Relaxed structures: Cu3Ag3Sn2

Biaxial strain was applied to Cu3Ag3Sn2 in the (001) plane. Positive strain is tensile. Indices refer to the conventional cell of the ordered crystal (P4mm). The atoms and the rest of the lattice relaxed, so that the only stress is the imposed one.

Cu3Ag3Sn2 (P4mm), -1.5% biaxial strain in the (001) plane, relaxed in r2SCAN:
{"group": "P4mm", "cell": {"a": 3.242, "c": 12.717}, "sites": [["Ag", "1a", 0, 0, 0.0082], ["Ag", "1a", 0, 0, 0.4793], ["Ag", "1b", 0.5, 0.5, 0.6108], ["Cu", "1b", 0.5, 0.5, 0.1174], ["Cu", "1b", 0.5, 0.5, 0.3701], ["Cu", "1b", 0.5, 0.5, 0.8994], ["Sn", "1a", 0, 0, 0.2445], ["Sn", "1a", 0, 0, 0.7702]]}

Cu3Ag3Sn2 (P4mm), -1.5% biaxial strain in the (001) plane, relaxed in PBE:
{"group": "P4mm", "cell": {"a": 3.287, "c": 12.801}, "sites": [["Ag", "1a", 0, 0, 0.0073], ["Ag", "1a", 0, 0, 0.4806], ["Ag", "1b", 0.5, 0.5, 0.6123], ["Cu", "1b", 0.5, 0.5, 0.1165], ["Cu", "1b", 0.5, 0.5, 0.3715], ["Cu", "1b", 0.5, 0.5, 0.8985], ["Sn", "1a", 0, 0, 0.2447], ["Sn", "1a", 0, 0, 0.7686]]}

Cu3Ag3Sn2 (P4mm), -3% biaxial strain in the (001) plane, relaxed in r2SCAN:
{"group": "P4mm", "cell": {"a": 3.193, "c": 13.019}, "sites": [["Ag", "1a", 0, 0, 0.0082], ["Ag", "1a", 0, 0, 0.4788], ["Ag", "1b", 0.5, 0.5, 0.6112], ["Cu", "1b", 0.5, 0.5, 0.1172], ["Cu", "1b", 0.5, 0.5, 0.37], ["Cu", "1b", 0.5, 0.5, 0.8992], ["Sn", "1a", 0, 0, 0.2443], ["Sn", "1a", 0, 0, 0.7711]]}

Cu3Ag3Sn2 (P4mm), -3% biaxial strain in the (001) plane, relaxed in PBE:
{"group": "P4mm", "cell": {"a": 3.237, "c": 13.12}, "sites": [["Ag", "1a", 0, 0, 0.0077], ["Ag", "1a", 0, 0, 0.4797], ["Ag", "1b", 0.5, 0.5, 0.6121], ["Cu", "1b", 0.5, 0.5, 0.1168], ["Cu", "1b", 0.5, 0.5, 0.3709], ["Cu", "1b", 0.5, 0.5, 0.8988], ["Sn", "1a", 0, 0, 0.2445], ["Sn", "1a", 0, 0, 0.7696]]}

Cu3Ag3Sn2 (P4mm), -4.5% biaxial strain in the (001) plane, relaxed in r2SCAN:
{"group": "P4mm", "cell": {"a": 3.144, "c": 13.442}, "sites": [["Ag", "1a", 0, 0, 0.008], ["Ag", "1a", 0, 0, 0.4789], ["Ag", "1b", 0.5, 0.5, 0.6115], ["Cu", "1b", 0.5, 0.5, 0.1168], ["Cu", "1b", 0.5, 0.5, 0.3701], ["Cu", "1b", 0.5, 0.5, 0.8987], ["Sn", "1a", 0, 0, 0.2442], ["Sn", "1a", 0, 0, 0.7718]]}

Cu3Ag3Sn2 (P4mm), -4.5% biaxial strain in the (001) plane, relaxed in PBE:
{"group": "P4mm", "cell": {"a": 3.187, "c": 13.547}, "sites": [["Ag", "1a", 0, 0, 0.0075], ["Ag", "1a", 0, 0, 0.4798], ["Ag", "1b", 0.5, 0.5, 0.6125], ["Cu", "1b", 0.5, 0.5, 0.1164], ["Cu", "1b", 0.5, 0.5, 0.3709], ["Cu", "1b", 0.5, 0.5, 0.8981], ["Sn", "1a", 0, 0, 0.2444], ["Sn", "1a", 0, 0, 0.7703]]}

Cu3Ag3Sn2 (P4mm), -4.5% biaxial strain in the (001) plane, other dimensions held, relaxed in r2SCAN:
{"group": "P4mm", "cell": {"a": 3.144, "c": 12.385}, "sites": [["Ag", "1a", 0, 0, 0.007], ["Ag", "1a", 0, 0, 0.4813], ["Ag", "1b", 0.5, 0.5, 0.6146], ["Cu", "1b", 0.5, 0.5, 0.1188], ["Cu", "1b", 0.5, 0.5, 0.3697], ["Cu", "1b", 0.5, 0.5, 0.8956], ["Sn", "1a", 0, 0, 0.2448], ["Sn", "1a", 0, 0, 0.7681]]}

Cu3Ag3Sn2 (P4mm), -4.5% biaxial strain in the (001) plane, other dimensions held, relaxed in PBE:
{"group": "P4mm", "cell": {"a": 3.187, "c": 12.493}, "sites": [["Ag", "1a", 0, 0, 0.0067], ["Ag", "1a", 0, 0, 0.4819], ["Ag", "1b", 0.5, 0.5, 0.615], ["Cu", "1b", 0.5, 0.5, 0.1185], ["Cu", "1b", 0.5, 0.5, 0.3704], ["Cu", "1b", 0.5, 0.5, 0.8953], ["Sn", "1a", 0, 0, 0.245], ["Sn", "1a", 0, 0, 0.7672]]}
